Relaxed structures: IrAl5

Superlattices of IrAl5 and CuAl5 were built with (100) interfaces. Each has n planes of Ir and then n of Cu, and n was varied. Indices refer to the conventional cell of the ordered crystal (P4/mmm). On the cubic axes of the simpler crystal in which Al and Ir aren't told apart, (100) is of the type {110}. Each stands free: its atoms and lattice relaxed, so the two kinds of layer share one in-plane lattice. The two pure crystals are given unstrained, in the same structure.

IrAl5 (P4/mmm), relaxed in LDA (VASP):
{"group": "P4/mmm", "cell": {"a": 2.848, "c": 11.238}, "sites": [["Al", "1d", 0.5, 0.5, 0.5], ["Al", "2g", 0, 0, 0.3229], ["Al", "2h", 0.5, 0.5, 0.1427], ["Ir", "1a", 0, 0, 0]]}

CuIrAl10 (Pmmm), 1 + 1 superlattice, relaxed in PBEsol (GPAW):
{"group": "Pmmm", "cell": {"a": 2.858, "b": 5.61, "c": 11.45}, "sites": [["Al", "2p", 0.5, 0.2504, 0.5], ["Al", "2q", 0, 0, 0.3234], ["Al", "2r", 0, 0.5, 0.3226], ["Al", "4v", 0.5, 0.2487, 0.1439], ["Cu", "1a", 0, 0, 0], ["Ir", "1e", 0, 0.5, 0]]}

CuIrAl10 (Pmmm), 1 + 1 superlattice, relaxed in LDA (VASP):
{"group": "Pmmm", "cell": {"a": 2.84, "b": 5.57, "c": 11.364}, "sites": [["Al", "2p", 0.5, 0.2505, 0.5], ["Al", "2q", 0, 0, 0.3235], ["Al", "2r", 0, 0.5, 0.3223], ["Al", "4v", 0.5, 0.2475, 0.1434], ["Cu", "1a", 0, 0, 0], ["Ir", "1e", 0, 0.5, 0]]}

CuIrAl10 (Pmmm), 2 + 2 superlattice, relaxed in r2SCAN (VASP):
{"group": "Pmmm", "cell": {"a": 2.831, "b": 11.239, "c": 11.409}, "sites": [["Al", "1d", 0.5, 0, 0.5], ["Al", "1h", 0.5, 0.5, 0.5], ["Al", "2p", 0.5, 0.249, 0.5], ["Al", "2s", 0.5, 0, 0.1408], ["Al", "2t", 0.5, 0.5, 0.1471], ["Al", "4u", 0, 0.1242, 0.3231], ["Al", "4u", 0, 0.374, 0.324], ["Al", "4v", 0.5, 0.2522, 0.1451], ["Cu", "2m", 0, 0.3797, 0], ["Ir", "2m", 0, 0.1317, 0]]}

CuIrAl10 (Pmmm), 2 + 2 superlattice, relaxed in PBEsol (GPAW):
{"group": "Pmmm", "cell": {"a": 2.843, "b": 11.314, "c": 11.443}, "sites": [["Al", "1d", 0.5, 0, 0.5], ["Al", "1h", 0.5, 0.5, 0.5], ["Al", "2p", 0.5, 0.2489, 0.5], ["Al", "2s", 0.5, 0, 0.1403], ["Al", "2t", 0.5, 0.5, 0.1448], ["Al", "4u", 0, 0.1239, 0.3229], ["Al", "4u", 0, 0.3741, 0.3234], ["Al", "4v", 0.5, 0.252, 0.144], ["Cu", "2m", 0, 0.378, 0], ["Ir", "2m", 0, 0.1308, 0]]}

CuAl5 (P4/mmm), relaxed in r2SCAN (VASP):
{"group": "P4/mmm", "cell": {"a": 2.818, "c": 11.315}, "sites": [["Al", "1d", 0.5, 0.5, 0.5], ["Al", "2g", 0, 0, 0.3262], ["Al", "2h", 0.5, 0.5, 0.1461], ["Cu", "1a", 0, 0, 0]]}

CuAl5 (P4/mmm), relaxed in PBEsol (GPAW):
{"group": "P4/mmm", "cell": {"a": 2.837, "c": 11.347}, "sites": [["Al", "1d", 0.5, 0.5, 0.5], ["Al", "2g", 0, 0, 0.3257], ["Al", "2h", 0.5, 0.5, 0.1449], ["Cu", "1a", 0, 0, 0]]}

CuAl5 (P4/mmm), relaxed in LDA (VASP):
{"group": "P4/mmm", "cell": {"a": 2.814, "c": 11.247}, "sites": [["Al", "1d", 0.5, 0.5, 0.5], ["Al", "2g", 0, 0, 0.3253], ["Al", "2h", 0.5, 0.5, 0.1437], ["Cu", "1a", 0, 0, 0]]}
